Relaxed structures: Fe5AlSi4

Films of Fe5AlSi4 were cut with (110) or (101) faces. Each has the bulk's composition, and bare surfaces. Indices refer to the conventional cell of the ordered crystal (P4/mmm). The in-plane lattice was held at the bulk's, and all atoms relaxed.

Fe5AlSi4 (P4/mmm), relaxed in PBEsol:
{"group": "P4/mmm", "cell": {"a": 2.745, "c": 13.787}, "sites": [["Al", "1d", 0.5, 0.5, 0.5], ["Fe", "1a", 0, 0, 0], ["Fe", "2g", 0, 0, 0.1958], ["Fe", "2g", 0, 0, 0.3905], ["Si", "2h", 0.5, 0.5, 0.0994], ["Si", "2h", 0.5, 0.5, 0.299]]}

The (110) surface of Fe5AlSi4 (P4/mmm), 7.8 Å film, relaxed in PBEsol:
40
Lattice="13.7873 0 0 0 3.8815 0 0 0 18.8198" pbc="T T F"
Si 1.344 0 6.439
Al 6.894 0 6.383
Si 12.443 0 6.439
Si 4.07 0 6.454
Si 9.717 0 6.454
Fe 5.353 1.941 6.492
Fe 8.434 1.941 6.492
Fe 0 1.941 6.575
Fe 2.694 1.941 6.568
Fe 11.093 1.941 6.568
Si 1.361 1.941 8.437
Si 4.115 1.941 8.43
Al 6.894 1.941 8.393
Si 9.672 1.941 8.43
Si 12.426 1.941 8.437
Fe 0 0 8.478
Fe 2.71 0 8.475
Fe 5.398 0 8.455
Fe 8.39 0 8.455
Fe 11.078 0 8.475
Fe 0 1.941 10.341
Fe 2.71 1.941 10.344
Fe 11.078 1.941 10.344
Si 1.361 0 10.383
Si 4.115 0 10.39
Al 6.894 0 10.426
Si 9.672 0 10.39
Si 12.426 0 10.383
Fe 5.398 1.941 10.365
Fe 8.39 1.941 10.365
Fe 0 0 12.245
Fe 2.694 0 12.251
Fe 5.353 0 12.328
Fe 8.434 0 12.328
Fe 11.093 0 12.251
Si 1.344 1.941 12.381
Si 4.07 1.941 12.366
Al 6.894 1.941 12.437
Si 9.717 1.941 12.366
Si 12.443 1.941 12.381

The (101) surface of Fe5AlSi4 (P4/mmm), 10.8 Å film, spin-polarized, relaxed in PBEsol:
40
Lattice="14.0579 0 0 0 2.7446 0 0 0 23.2286" pbc="T T F"
Fe 8.509 0 6.491
Si 0.875 1.372 6.619
Fe 10.821 0 7.032
Si 3.787 1.372 7.095
Al 6.602 1.372 7.402
Fe 13.465 0 7.668
Fe 2.15 0 8.019
Si 9.259 1.372 8.204
Fe 4.84 0 8.546
Si 11.872 1.372 8.676
Fe 7.699 0 9.199
Si 0.509 1.372 9.179
Si 3.285 1.372 9.684
Fe 10.318 0 9.83
Al 5.979 1.372 10.249
Fe 12.97 0 10.296
Fe 1.605 0 10.721
Si 8.649 1.372 10.836
Fe 4.23 0 11.289
Si 11.373 1.372 11.391
Si 0.012 1.372 11.837
Fe 7.155 0 11.94
Si 2.736 1.372 12.392
Fe 9.78 0 12.508
Fe 12.473 0 12.932
Al 5.406 1.372 12.98
Fe 1.067 0 13.398
Si 8.1 1.372 13.545
Fe 3.686 0 14.029
Si 10.875 1.372 14.049
Si 13.571 1.372 14.553
Fe 6.545 0 14.683
Si 2.126 1.372 15.024
Fe 9.235 0 15.21
Fe 11.978 0 15.56
Al 4.783 1.372 15.826
Si 7.598 1.372 16.134
Fe 0.564 0 16.197
Si 10.51 1.372 16.609
Fe 2.876 0 16.737
